Relaxed structures: LiNbO3

Biaxial strain was applied to LiNbO3 in the (10-10) plane. Positive strain is tensile. The atoms and the rest of the lattice relaxed, so that the only stress is the imposed one.

LiNbO3 (R3c), +0.8% biaxial strain in the (10-10) plane, relaxed in PBEsol (VASP):
{"group": "Cc", "cell": {"a": 8.844, "b": 5.174, "c": 5.504, "beta": 122.51}, "sites": [["Li", "4a", 0.4566, 0.2511, 0.1196], ["Nb", "4a", 0.2411, 0.2515, 0.4683], ["O", "4a", 0.0029, 0.1272, 0.2762], ["O", "4a", 0.1987, 0.431, 0.7752], ["O", "4a", 0.3221, 0.0547, 0.2734]]}

LiNbO3 (R3c), +1.6% biaxial strain in the (10-10) plane, relaxed in PBEsol (VASP):
{"group": "Cc", "cell": {"a": 8.802, "b": 5.215, "c": 5.533, "beta": 122.27}, "sites": [["Li", "4a", 0.4562, 0.2518, 0.1185], ["Nb", "4a", 0.2425, 0.253, 0.468], ["O", "4a", 0.0028, 0.1297, 0.2778], ["O", "4a", 0.1991, 0.4327, 0.776], ["O", "4a", 0.3208, 0.0552, 0.2723]]}

LiNbO3 (R3c), +2.4% biaxial strain in the (10-10) plane, relaxed in PBEsol (VASP):
{"group": "Cc", "cell": {"a": 8.763, "b": 5.256, "c": 5.565, "beta": 122.07}, "sites": [["Li", "4a", 0.4556, 0.2519, 0.117], ["Nb", "4a", 0.244, 0.2544, 0.4678], ["O", "4a", 0.0027, 0.1323, 0.2795], ["O", "4a", 0.1995, 0.4344, 0.7769], ["O", "4a", 0.3196, 0.0558, 0.2715]]}

LiNbO3 (R3c), +2.4% biaxial strain in the (10-10) plane, other dimensions held, relaxed in PBEsol (VASP):
{"group": "Cc", "cell": {"a": 8.89, "b": 5.256, "c": 5.569, "beta": 122.15}, "sites": [["Li", "4a", 0.4555, 0.2507, 0.1169], ["Nb", "4a", 0.2416, 0.2525, 0.4673], ["O", "4a", 0.0037, 0.1355, 0.2781], ["O", "4a", 0.2021, 0.4356, 0.7774], ["O", "4a", 0.3184, 0.0537, 0.273]]}
